Relaxed structures: Ge3Si3N8

The amount of C in Ge3Si3N8 was varied, by putting it in place of one N atom (site 1 of 8) in cells of 28 and 14 atoms. In each cell the atoms and the lattice relaxed.

C substituting for N (site 1 of 8) in Ge3Si3N8 (Pm), 6.25% C, spin-polarized, relaxed in PBEsol (GPAW):
28
Lattice="0 5.9999 0 -7.9032 0 0.0136 3.9398 -3 6.8902" pbc="T T T"
N -2.467 0 0.121
N -2.391 3 0.149
Ge -2.516 1.5 1.198
Ge -2.516 4.5 1.198
Ge -5.644 1.502 1.645
Ge -5.644 4.498 1.645
N -6.591 0 2.03
N -6.575 3 2.123
N -1.048 1.506 2.349
N -1.048 4.494 2.349
N -3.953 1.502 2.373
N -3.953 4.498 2.373
Si -0.241 0 2.77
Si -0.249 3 2.827
Si -3.757 -1.504 4.108
Si -3.757 1.504 4.108
N -3.009 0 4.611
C 0.067 0 4.557
N -2.943 3 4.576
N 0.052 3 4.56
N 2.536 -1.517 4.819
N 2.536 1.517 4.819
Si 1.738 0 5.299
Si 1.674 3 5.263
Ge -1.463 0 5.668
Ge -1.441 3 5.686
N -1.443 -1.498 6.717
N -1.443 1.498 6.717

C substituting for N (site 1 of 8) in Ge3Si3N8 (Pm), 12.5% C, relaxed in PBEsol (GPAW):
14
Lattice="0 2.9795 0 7.9727 0 -0.0058 -3.9814 0 -6.9611" pbc="T T T"
N 1.532 0 -6.824
Ge 1.45 1.49 -5.752
Ge -1.691 1.49 -5.311
N -2.628 0 -4.854
N 0.006 1.49 -4.578
N 2.947 1.49 -4.643
Si 3.755 0 -4.173
Si 0.208 1.49 -2.835
N 0.997 0 -2.355
C 4.051 0 -2.358
N 6.589 1.49 -2.073
Si 5.744 0 -1.606
Ge 2.507 0 -1.231
N 2.472 1.49 -0.174
